Relaxed structures: TiSi2

The amount of Mo in TiSi2 was varied, by putting it in place of one Si atom (12-fold site) in cells of 30, 12 and 6 atoms. In each cell the atoms and the lattice relaxed.

Mo substituting for Si (12-fold site) in TiSi2 (Cmcm), 5% Mo, relaxed in r2SCAN (VASP):
30
Lattice="1.7737 6.7338 3.6088 -1.7737 6.7338 -3.6088 -7.0871 0 3.6049" pbc="T T T"
Si -1.773 3.416 -0.918
Si -3.483 6.005 -0.931
Ti -1.776 8.123 -0.904
Ti -5.237 5.385 0.787
Si -0.005 7.358 0.805
Ti -0.059 12.123 0.792
Si -1.774 0.841 0.901
Si -3.544 3.373 0.9
Si -0.003 3.399 0.909
Si -3.544 7.544 0.9
Si -5.318 10.11 0.915
Si -1.77 10.11 0.886
Ti -3.544 12.104 0.9
Ti -1.851 5.385 1.014
Si -7.083 7.358 0.996
Ti -7.087 1.401 2.703
Ti -3.546 1.414 2.714
Si -5.315 3.416 2.718
Si -1.784 3.387 2.716
Mo -7.087 5.422 2.703
Si -3.605 6.005 2.732
Si -0.038 6.011 2.723
Ti -5.312 8.123 2.704
Ti -1.769 8.148 2.696
Si -7.087 10.087 2.703
Si -3.53 10.12 2.694
Si -5.276 12.745 2.686
Si -3.54 7.574 4.509
Si -5.311 10.133 4.5
Ti -5.255 5.389 4.618

Mo substituting for Si (12-fold site) in TiSi2 (Cmcm), 5% Mo, relaxed in PBEsol (VASP):
30
Lattice="1.7691 6.6223 3.602 -1.7691 6.6223 -3.602 -7.068 0 3.5979" pbc="T T T"
Si -1.78 3.363 -0.916
Si -3.477 5.87 -0.931
Ti -1.771 7.974 -0.904
Ti -5.225 5.308 0.791
Si -0.006 7.27 0.814
Ti -0.054 11.935 0.796
Si -1.769 0.847 0.898
Si -3.534 3.315 0.899
Si -0.005 3.345 0.914
Si -3.534 7.44 0.899
Si -5.303 9.941 0.915
Si -1.765 9.941 0.882
Ti -3.534 11.916 0.899
Ti -1.844 5.308 1.007
Si -7.063 7.27 0.983
Ti -7.068 1.37 2.698
Ti -3.537 1.376 2.709
Si -1.78 3.334 2.712
Si -5.289 3.363 2.713
Mo -7.068 5.343 2.698
Si -3.592 5.87 2.729
Si -0.035 5.872 2.718
Ti -5.298 7.974 2.702
Ti -1.763 7.999 2.691
Si -7.068 9.923 2.698
Si -3.519 9.956 2.687
Si -5.264 12.495 2.681
Si -3.53 7.469 4.501
Si -5.295 9.968 4.486
Ti -5.246 5.312 4.603

Mo substituting for Si (12-fold site) in TiSi2 (Cmcm), 12.5% Mo, relaxed in r2SCAN (VASP):
12
Lattice="-3.7053 -0.002 3.6762 3.7053 0.002 3.6762 1.8564 6.4129 0" pbc="T T T"
Ti 1.852 5.225 0.922
Si 0.005 3.295 1.028
Ti -0.038 1.317 2.757
Si -1.758 3.306 2.757
Si 1.764 3.278 2.757
Mo 3.706 5.006 2.757
Si -0.017 5.75 2.757
Si 1.86 0.685 4.463
Si 0.005 3.295 4.486
Ti 1.852 5.225 4.592
Si -1.846 0.683 4.727
Ti 0.048 1.411 6.433

Mo substituting for Si (12-fold site) in TiSi2 (Cmcm), 12.5% Mo, relaxed in PBEsol (VASP):
12
Lattice="-3.6785 -0.0022 3.6629 3.6785 0.0022 3.6628 1.8434 6.3348 0" pbc="T T T"
Ti 1.84 5.167 0.922
Si 0.005 3.247 1.004
Ti -0.039 1.285 2.747
Si 1.77 3.228 2.747
Si -1.761 3.258 2.747
Mo 3.681 5.008 2.747
Si -0.015 5.628 2.747
Si 1.844 0.708 4.464
Si 0.005 3.247 4.49
Ti 1.84 5.167 4.573
Si -1.834 0.705 4.694
Ti 0.046 1.357 6.41

Mo substituting for Si (12-fold site) in TiSi2 (Cmcm), 25% Mo, relaxed in r2SCAN (VASP):
6
Lattice="3.869 0 -0.0001 0.0001 0 3.5024 1.9345 -6.5029 0" pbc="T T T"
Si 3.869 -5.784 0.876
Si 1.934 -3.152 0.876
Ti 3.869 -1.114 0.876
Ti 1.935 -5.142 2.627
Si 3.869 -3.15 2.627
Mo 1.935 -1.167 2.627

Mo substituting for Si (12-fold site) in TiSi2 (Cmcm), 25% Mo, relaxed in PBEsol (VASP):
6
Lattice="3.8742 0 -0.0001 0.0001 0 3.4714 1.9371 -6.4046 0" pbc="T T T"
Si 3.874 -5.663 0.868
Si 1.937 -3.115 0.868
Ti 3.874 -1.09 0.868
Ti 1.937 -5.075 2.603
Si 3.874 -3.118 2.603
Mo 1.937 -1.152 2.603

Mo substituting for Si (12-fold site) in TiSi2 (Cmcm), 25% Mo, relaxed in LDA (Quantum ESPRESSO):
6
Lattice="3.8254 0 -0.0001 0.0001 0 3.4542 1.9127 -6.375 0" pbc="T T T"
Si 3.825 -5.638 0.863
Si 1.913 -3.102 0.864
Ti 3.825 -1.089 0.863
Ti 1.913 -5.05 2.591
Si 3.825 -3.103 2.591
Mo 1.913 -1.143 2.591
